SrScAgTe2Se (Cmc21)

SrScAgTe2Se was built from SrScAgTe3 (P21/m) by relaxing it anew from a structure of space group Cmcm, then replacing 33.3% of the Te by Se in an ordered pattern.

Structure relaxed by r2SCAN in the program VASP. Also run on that structure: the hybrid HSE06 (VASP). Relaxed separately: PBEsol (VASP) and the machine-learned potential PET-OMat-S+D3(BJ).

Computing times, on virtual CPUs of a shared Intel Xeon server
Method | k-points | One run
r2SCAN (VASP) | 6×6×2 | 3.8 min on 8 CPUs
PBEsol (VASP) | 6×6×2 | 4.7 min on 2 CPUs
r2SCAN+rVV10 (VASP) | 6×6×2 | 12 min on 4 CPUs
r2SCANh (VASP) | 4×4×1 | 10 min on 16 CPUs
HSE06 (VASP) | 4×4×1 | 9.7 min on 16 CPUs
PET-OMat-S+D3(BJ) | n/a | under 1 s on 1 CPU
One run is the wall time to compute the 12-atom cell from scratch, at fixed geometry with those k-points, plus any analysis of its bands, orbitals and charges, which differs between methods.

Spin-orbit coupling is left out of the properties listed below, though the crystal holds Te. Optical values are for the mean permittivity over polarisations, from direct transitions, broadened by 0.1 eV or more, and lack excitons, local fields and phonons. They have a k-mesh of their own (8×8×4), which can leave them a few per cent off. For HSE06 they come from the transitions of r2SCAN, all moved by the difference between the direct gaps, which can jump by a few tenths of an eV where that gap changes its k-point or its bands. The onset of absorption is not the band gap. In tests on known crystals, it was typically 23% too low in PBEsol and 8% too low in r2SCAN, but 9% too high with the hybrid HSE06. In tests on transparent crystals, the index at 589 nm was typically 11% too high in PBEsol and 6% too high in r2SCAN, and 3 or 4% off with the hybrid HSE06.

The crystal is orthorhombic, Cmc21 (No. 36), with a = 4.219 Å, b = 14.352 Å, c = 11.102 Å. Its sites are Sc 4a (0, 0.0006, 0.4934); Sr 4a (0, 0.2285, 0.2738); Ag 4a (0, 0.5293, 0.2462); Te 4a (0, 0.0932, 0.7415), 4a (0, 0.6428, 0.0484); Se 4a (0, 0.6223, 0.4466).

At 0 K, PET-OMat-S+D3(BJ) finds no imaginary vibration in a supercell of 48 atoms. Its r2SCAN energy of mixing from SrScAgTe3 and SrScAgSe3 in the Cmcm structure is +13 meV/atom.

Band gap (eV): r2SCAN gives 0.78, HSE06 gives 1.22, PBEsol gives 0.37
Formation energy (eV/atom): r2SCAN gives −1.378, PBEsol gives −1.188, PET-OMat-S+D3(BJ) gives −1.201
Volume per atom (Å³): r2SCAN gives 28.01, PBEsol gives 26.65, PET-OMat-S+D3(BJ) gives 26.58
Onset of strong absorption (10 per μm), in eV: r2SCAN gives 1.90, HSE06 gives 2.28, PBEsol gives 1.58
Reflectance at 589 nm (%): r2SCAN gives 34.3, HSE06 gives 30.4, PBEsol gives 39.7
Refractive index at 589 nm: r2SCAN gives 3.68, HSE06 gives 3.44, PBEsol gives 3.89

In r2SCAN the gap is indirect; the valence edge is mainly Te p; the conduction edge is mainly Sc d.